Tetragonal Pt3Ni12Al from first principles

The starting structure is Materials Project mp-1229119.

VASP relaxed the atoms and the lattice in PBE, with PBE PAW potentials (Al, Ni_pv, Pt), a 520 eV cutoff, Gaussian smearing of 0.1 eV and 7×7×2 k-points along the computed cell's own vectors. The spins are collinear and spin–orbit coupling is left out, so no moment has an orbital part. An atom's moment is the part within a sphere round it, so the atoms' moments needn't add up to the cell's. In a test, such moments on V to Ni lay typically 0.2 to 0.4 μB from measured ordered moments. In a test, a search of spin orders like the one below ended with antiparallel spins for three in four known antiferromagnets, and with parallel ones for seven in eight ferromagnets.

Computing times, on virtual CPUs of a shared Intel Xeon server
Method | k-points | Work | Runs | Total CPU time
PBE (VASP) | 7×7×2 | 1 cell of 16 atoms, relaxed | 4 | 2.1 h
A total includes any relaxation, mostly from another method's geometry, and further runs for band edges, spin states, other properties or references, whose cells and meshes can differ.

The PBE formation energy is against the pure elements, each relaxed by the same method, and has no fitted corrections. In a test on known compounds, such values lay typically 0.05 eV per atom from measured enthalpies, and over 0.18 in one case of ten. It doesn't show whether the crystal is stable against other compounds.

The crystal is tetragonal (P4/mmm). Its 16-atom cell in JSON:
{"lattice_angstrom": [[3.6286, 0.0, 0.0], [0.0, 3.6286, 0.0], [0.0, 0.0, 14.459]], "species": ["Al", "Ni", "Ni", "Ni", "Ni", "Ni", "Ni", "Ni", "Ni", "Ni", "Ni", "Ni", "Ni", "Pt", "Pt", "Pt"], "fractional": [[0.0, 0.0, 0.0], [0.5, 0.5, 0.0], [0.5, 0.5, 0.2455], [0.5, 0.5, 0.5], [0.5, 0.5, 0.7545], [0.5, 0.0, 0.1198], [0.5, 0.0, 0.373], [0.5, 0.0, 0.627], [0.5, 0.0, 0.8802], [0.0, 0.5, 0.1198], [0.0, 0.5, 0.373], [0.0, 0.5, 0.627], [0.0, 0.5, 0.8802], [0.0, 0.0, 0.2472], [0.0, 0.0, 0.5], [0.0, 0.0, 0.7528]]}

Spin moments in μB, in the same order of atoms:
PBE: −0.01 0.33 0.54 0.76 0.54 0.39 0.73 0.73 0.39 0.39 0.73 0.73 0.39 0.28 0.31 0.28

Property | Method and value
Net spin moment of the 16-atom cell | PBE gives 7.15 μB
Formation energy | PBE gives −0.155 eV/atom
Volume | PBE gives 11.90 Å³ per atom

In PBE the state given has parallel spins, and no gap or one of under 0.1 eV. Its spins started with sizes of 1.5 μB on Ni. The crystal was first relaxed from a start with parallel spins, and two other patterns of signs were then tried at that geometry. The first state is the one given. The nearest other had antiparallel spins that don't cancel, with a net moment of 1.02 μB for this cell, and lay 26 meV per atom of Ni above it. An order that wasn't tried may lie lower. The relaxation kept the symmetry of the atoms and their starting spins. Any distortions of under 0.02 Å were then averaged out.